Relaxed structures: In3P2As

In In3P2As, one In atom in 15 (next to 1 As and 5 P) was replaced by Al, Si or Zn. All runs used one cell of 30 atoms, in which the atoms and the lattice relaxed.

Al substituting for In (next to 1 As and 5 P) in In3P2As (I4/mmm), 1 in 15, relaxed in r2SCAN (VASP):
{"group": "I4", "cell": {"a": 8.763, "c": 16.576}, "sites": [["Al", "2a", 0, 0, 0.7723], ["As", "2a", 0, 0, 0.6097], ["As", "8c", 0.0982, 0.7012, 0.0995], ["In", "2a", 0, 0, 0.0982], ["In", "2a", 0, 0, 0.4322], ["In", "8c", 0.0976, 0.6986, 0.2702], ["In", "8c", 0.0998, 0.7014, 0.6005], ["In", "8c", 0.1001, 0.7015, 0.9289], ["P", "2a", 0, 0, 0.2668], ["P", "2a", 0, 0, 0.924], ["P", "8c", 0.09, 0.7139, 0.7663], ["P", "8c", 0.0985, 0.7014, 0.4338]]}

Al substituting for In (next to 1 As and 5 P) in In3P2As (I4/mmm), 1 in 15, relaxed in PBEsol (VASP):
{"group": "I4", "cell": {"a": 8.703, "c": 16.501}, "sites": [["Al", "2a", 0, 0, 0.7725], ["As", "2a", 0, 0, 0.6104], ["As", "8c", 0.0985, 0.7009, 0.0997], ["In", "2a", 0, 0, 0.098], ["In", "2a", 0, 0, 0.432], ["In", "8c", 0.0966, 0.6984, 0.2703], ["In", "8c", 0.0999, 0.7013, 0.6002], ["In", "8c", 0.1001, 0.7012, 0.9288], ["P", "2a", 0, 0, 0.2663], ["P", "2a", 0, 0, 0.9248], ["P", "8c", 0.0913, 0.7145, 0.766], ["P", "8c", 0.0986, 0.7012, 0.434]]}

Si substituting for In (next to 1 As and 5 P) in In3P2As (I4/mmm), 1 in 15, relaxed in r2SCAN (VASP):
{"group": "I4", "cell": {"a": 8.79, "c": 16.653}, "sites": [["As", "2a", 0, 0, 0.3901], ["As", "8c", 0.0927, 0.7014, 0.9014], ["In", "2a", 0, 0, 0.2297], ["In", "2a", 0, 0, 0.9059], ["In", "8c", 0.0985, 0.7039, 0.4016], ["In", "8c", 0.0985, 0.6986, 0.7296], ["In", "8c", 0.1169, 0.7057, 0.0701], ["P", "2a", 0, 0, 0.0707], ["P", "2a", 0, 0, 0.7246], ["P", "8c", 0.0814, 0.7374, 0.5652], ["P", "8c", 0.0961, 0.6966, 0.2303], ["Si", "2a", 0, 0, 0.5865]]}

Si substituting for In (next to 1 As and 5 P) in In3P2As (I4/mmm), 1 in 15, relaxed in PBEsol (VASP):
{"group": "I4", "cell": {"a": 8.711, "c": 16.464}, "sites": [["As", "2a", 0, 0, 0.6132], ["As", "8c", 0.0965, 0.7017, 0.0994], ["In", "2a", 0, 0, 0.1016], ["In", "2a", 0, 0, 0.4325], ["In", "8c", 0.0993, 0.7018, 0.6004], ["In", "8c", 0.0997, 0.7013, 0.9286], ["In", "8c", 0.1058, 0.7024, 0.2705], ["P", "2a", 0, 0, 0.267], ["P", "2a", 0, 0, 0.9184], ["P", "8c", 0.0844, 0.7272, 0.766], ["P", "8c", 0.0961, 0.7019, 0.4338], ["Si", "2a", 0, 0, 0.7728]]}

Zn substituting for In (next to 1 As and 5 P) in In3P2As (I4/mmm), 1 in 15, relaxed in r2SCAN (VASP):
{"group": "I4", "cell": {"a": 8.769, "c": 16.684}, "sites": [["As", "2a", 0, 0, 0.6239], ["As", "8c", 0.0976, 0.7033, 0.0965], ["In", "2a", 0, 0, 0.1069], ["In", "2a", 0, 0, 0.4272], ["In", "8c", 0.099, 0.7022, 0.5997], ["In", "8c", 0.0999, 0.7026, 0.9289], ["In", "8c", 0.1022, 0.6996, 0.2703], ["P", "2a", 0, 0, 0.2667], ["P", "2a", 0, 0, 0.9125], ["P", "8c", 0.0979, 0.7051, 0.4359], ["P", "8c", 0.1038, 0.6898, 0.7665], ["Zn", "2a", 0, 0, 0.7715]]}

Zn substituting for In (next to 1 As and 5 P) in In3P2As (I4/mmm), 1 in 15, relaxed in PBEsol (VASP):
{"group": "I4", "cell": {"a": 8.705, "c": 16.493}, "sites": [["As", "2a", 0, 0, 0.6173], ["As", "8c", 0.099, 0.701, 0.0987], ["In", "2a", 0, 0, 0.098], ["In", "2a", 0, 0, 0.4306], ["In", "8c", 0.0969, 0.6982, 0.2701], ["In", "8c", 0.0996, 0.7016, 0.5999], ["In", "8c", 0.0997, 0.7012, 0.9289], ["P", "2a", 0, 0, 0.2654], ["P", "2a", 0, 0, 0.9218], ["P", "8c", 0.0982, 0.7035, 0.7661], ["P", "8c", 0.0993, 0.7025, 0.4349], ["Zn", "2a", 0, 0, 0.7729]]}
